Relaxed structures: Cs3H2Br

One point defect at a time was put into Cs3H2Br: H vacancy; Cs vacancy (next to 6 H); H interstitial. The perfect cell has 24 atoms. Its lattice was held, and the atoms relaxed.

Cs3H2Br (P-3m1), relaxed in r2SCAN (VASP):
{"group": "P-3m1", "cell": {"a": 4.745, "c": 11.69}, "sites": [["Br", "1b", 0, 0, 0.5], ["Cs", "1a", 0, 0, 0], ["Cs", "2d", "1/3", "2/3", 0.6982], ["H", "2d", "1/3", "2/3", 0.1509]]}

Cs3H2Br (P-3m1), relaxed in PBEsol (VASP):
{"group": "P-3m1", "cell": {"a": 4.653, "c": 11.517}, "sites": [["Br", "1b", 0, 0, 0.5], ["Cs", "1a", 0, 0, 0], ["Cs", "2d", "1/3", "2/3", 0.6982], ["H", "2d", "1/3", "2/3", 0.151]]}

A neutral H vacancy in Cs3H2Br (P-3m1), 24-atom cell, spin-polarized, relaxed in r2SCAN (VASP):
{"group": "P3m1", "cell": {"a": 9.49, "c": 11.69}, "sites": [["Br", "1b", "1/3", "2/3", 0.4904], ["Br", "3d", 0.3345, 0.1672, 0.4995], ["Cs", "1a", 0, 0, 0.3014], ["Cs", "1b", "1/3", "2/3", 0.0012], ["Cs", "1c", "2/3", "1/3", 0.699], ["Cs", "3d", 0.1725, 0.3451, 0.692], ["Cs", "3d", 0.345, 0.1725, 0.0069], ["Cs", "3d", 0.5011, 0.0022, 0.3003], ["H", "1c", "2/3", "1/3", 0.1541], ["H", "3d", 0.1673, 0.3347, 0.1529], ["H", "3d", 0.5001, 0.0002, 0.85]]}

A neutral H vacancy in Cs3H2Br (P-3m1), 24-atom cell, spin-polarized, relaxed in PBEsol (VASP):
{"group": "P3m1", "cell": {"a": 9.305, "c": 11.517}, "sites": [["Br", "1b", "1/3", "2/3", 0.4902], ["Br", "3d", 0.3342, 0.1671, 0.4997], ["Cs", "1a", 0, 0, 0.3012], ["Cs", "1b", "1/3", "2/3", 0.001], ["Cs", "1c", "2/3", "1/3", 0.6994], ["Cs", "3d", 0.1729, 0.3458, 0.6919], ["Cs", "3d", 0.3461, 0.173, 0.0073], ["Cs", "3d", 0.5012, 0.0023, 0.3002], ["H", "1c", "2/3", "1/3", 0.1539], ["H", "3d", 0.1672, 0.3345, 0.1527], ["H", "3d", 0.5, 0.0001, 0.8499]]}

A neutral Cs vacancy (next to 6 H) in Cs3H2Br (P-3m1), 24-atom cell, spin-polarized, relaxed in r2SCAN (VASP):
{"group": "P-3m1", "cell": {"a": 9.49, "c": 11.69}, "sites": [["Br", "1b", 0, 0, 0.5], ["Br", "3f", 0, 0.5, 0.5], ["Cs", "2d", "1/3", "2/3", 0.6892], ["Cs", "3e", 0, 0.5, 0], ["Cs", "6i", 0.1643, 0.3285, 0.2973], ["H", "2d", "1/3", "2/3", 0.1529], ["H", "6i", 0.1808, 0.3617, 0.8421]]}

A neutral Cs vacancy (next to 6 H) in Cs3H2Br (P-3m1), 24-atom cell, spin-polarized, relaxed in PBEsol (VASP):
{"group": "P-3m1", "cell": {"a": 9.305, "c": 11.517}, "sites": [["Br", "1b", 0, 0, 0.5], ["Br", "3f", 0, 0.5, 0.5], ["Cs", "2d", "1/3", "2/3", 0.6895], ["Cs", "3e", 0, 0.5, 0], ["Cs", "6i", 0.1642, 0.3284, 0.2972], ["H", "2d", "1/3", "2/3", 0.1521], ["H", "6i", 0.1811, 0.3623, 0.8422]]}

A neutral H interstitial in Cs3H2Br (P-3m1), 24-atom cell, spin-polarized, relaxed in r2SCAN (VASP):
{"group": "P3m1", "cell": {"a": 9.49, "c": 11.69}, "sites": [["Br", "1c", "2/3", "1/3", 0.5229], ["Br", "3d", 0.1667, 0.3335, 0.517], ["Cs", "1a", 0, 0, 0.7158], ["Cs", "1b", "1/3", "2/3", 0.3191], ["Cs", "1c", "2/3", "1/3", 0.0169], ["Cs", "3d", 0.0003, 0.5001, 0.7147], ["Cs", "3d", 0.1766, 0.3532, 0.0081], ["Cs", "3d", 0.3435, 0.1718, 0.3233], ["H", "1a", 0, 0, 0.0522], ["H", "1a", 0, 0, 0.9844], ["H", "1b", "1/3", "2/3", 0.8586], ["H", "3d", 0.0028, 0.5014, 0.1672], ["H", "3d", 0.3377, 0.1689, 0.8656]]}

A neutral H interstitial in Cs3H2Br (P-3m1), 24-atom cell, spin-polarized, relaxed in PBEsol (VASP):
{"group": "P3m1", "cell": {"a": 9.305, "c": 11.517}, "sites": [["Br", "1c", "2/3", "1/3", 0.5225], ["Br", "3d", 0.1666, 0.3331, 0.5161], ["Cs", "1a", 0, 0, 0.7167], ["Cs", "1b", "1/3", "2/3", 0.3177], ["Cs", "1c", "2/3", "1/3", 0.0159], ["Cs", "3d", 0.0007, 0.5003, 0.7141], ["Cs", "3d", 0.1764, 0.3527, 0.0072], ["Cs", "3d", 0.3441, 0.172, 0.3225], ["H", "1a", 0, 0, 0.0603], ["H", "1a", 0, 0, 0.9892], ["H", "1b", "1/3", "2/3", 0.8584], ["H", "3d", 0.0024, 0.5012, 0.1667], ["H", "3d", 0.3366, 0.1683, 0.8655]]}
